Relaxed structures: LaCu2

In LaCu2, every La atom was replaced by Li, Na or Mg. Each began in the structure of LaCu2, and the atoms and the lattice relaxed within its symmetry.

LaCu2 (P6/mmm), relaxed in WC (SIESTA):
{"group": "P6/mmm", "cell": {"a": 4.266, "c": 3.797}, "sites": [["Cu", "2d", "1/3", "2/3", 0.5], ["La", "1a", 0, 0, 0]]}

LiCu2 (P6/mmm), unstable to distortion according to a learned potential, relaxed in PBE+D3(BJ) (VASP):
{"group": "P6/mmm", "cell": {"a": 4.15, "c": 2.416}, "sites": [["Cu", "2d", "1/3", "2/3", 0.5], ["Li", "1a", 0, 0, 0]]}

NaCu2 (P6/mmm), unstable to distortion according to a learned potential, relaxed in PBEsol (our DFT code) (doubtful):
{"group": "P6/mmm", "cell": {"a": 4.101, "c": 3.588}, "sites": [["Cu", "2d", "1/3", "2/3", 0.5], ["Na", "1a", 0, 0, 0]]}

NaCu2 (P6/mmm), unstable to distortion according to a learned potential, relaxed in r2SCAN (our DFT code):
{"group": "P6/mmm", "cell": {"a": 4.075, "c": 3.778}, "sites": [["Cu", "2d", "1/3", "2/3", 0.5], ["Na", "1a", 0, 0, 0]]}

MgCu2 (P6/mmm), relaxed in PBEsol (our DFT code):
{"group": "P6/mmm", "cell": {"a": 4.202, "c": 2.721}, "sites": [["Cu", "2d", "1/3", "2/3", 0.5], ["Mg", "1a", 0, 0, 0]]}

MgCu2 (P6/mmm), relaxed in PBE+D3(BJ) (VASP):
{"group": "P6/mmm", "cell": {"a": 4.194, "c": 2.698}, "sites": [["Cu", "2d", "1/3", "2/3", 0.5], ["Mg", "1a", 0, 0, 0]]}

MgCu2 (P6/mmm), relaxed in r2SCAN (our DFT code):
{"group": "P6/mmm", "cell": {"a": 4.214, "c": 2.738}, "sites": [["Cu", "2d", "1/3", "2/3", 0.5], ["Mg", "1a", 0, 0, 0]]}

MgCu2 (P6/mmm), relaxed in WC (SIESTA):
{"group": "P6/mmm", "cell": {"a": 4.21, "c": 2.72}, "sites": [["Cu", "2d", "1/3", "2/3", 0.5], ["Mg", "1a", 0, 0, 0]]}

MgCu2 (P6/mmm), held on the lattice of LaCu2, relaxed in PBEsol (our DFT code):
{"group": "P6/mmm", "cell": {"a": 4.273, "c": 3.75}, "sites": [["Cu", "2d", "1/3", "2/3", 0.5], ["Mg", "1a", 0, 0, 0]]}
